Crystal record: Zn2PBr (P-4m2)

The starting structure is a calculated one from the Alexandria database (agm003187247).

How was it computed?
Structure relaxed by PBEsol in the program VASP. Also run on that structure: the hybrid HSE06 (VASP).

Computing times, on virtual CPUs of a shared AMD EPYC server
Method | k-points | One run
PBEsol (VASP) | 8×8×6 | not given
r2SCAN (VASP) | 8×8×6 | not given
TASK (GPAW) | 8×8×6 | 2.2 min on 2 CPUs
DD-RSH-CAM (VASP) | 4×4×3 | not given
HSE06 (VASP) | 4×4×3 | not given
One run is the wall time to compute the 4-atom cell from scratch, at fixed geometry with those k-points, plus any analysis of its bands, orbitals and charges, which differs between methods. One run of DD-RSH-CAM (VASP) leaves out the run for its permittivity.

The formation energy's elemental references include the Br2 molecule and orthorhombic P. For the thermal conductivity, force constants were fitted to randomly displaced supercells, with k-meshes of their own, for the phonons' Boltzmann equation with three-phonon, four-phonon and isotope scattering. The crystal is perfect, ordered and at its 0 K volume, and conduction and scattering by electrons are left out. With r2SCAN or PBEsol, half of about 90 measured crystals came within a fifth and nine in ten within a factor of 2, not counting the softest and most anharmonic, for which no value is given. Heat that tunnels between modes is added, by Wigner's formula. Where no program gave Born charges under r2SCAN, PBEsol's were used, which in eleven tests changed a value by up to 4%. Where vibrations are sensitive to thermal motion, as here, PBEsol has typically come out a sixth too low.

Where are the atoms?
data_Zn2PBr
_symmetry_space_group_name_H-M 'P-4m2'
_symmetry_Int_Tables_number 115
_cell_length_a 4.038
_cell_length_b 4.038
_cell_length_c 5.582
_cell_angle_alpha 90
_cell_angle_beta 90
_cell_angle_gamma 90
loop_
_atom_site_label
_atom_site_fract_x
_atom_site_fract_y
_atom_site_fract_z
P1 0 0 0
Zn1 0 0.5 0.1899
Br1 0.5 0.5 0.5

What is known of its stability?
At 0 K, PBEsol finds no imaginary vibration at the zone centre.

What does the calculation predict?
Property | Method and value
Band gap (eV) | PBEsol gives 1.57, HSE06 gives 2.46
Formation energy (eV/atom) | PBEsol gives −0.457
Volume per atom (Å³) | PBEsol gives 22.75
Mean lattice thermal conductivity at 300 K (W/(m K)) | PBEsol gives 2.52

In PBEsol the gap is indirect; the valence edge is mainly P p and Zn p; the conduction edge is mainly Zn p. r2SCAN in the program VASP disagrees on the formation energy, giving −0.599 eV/atom.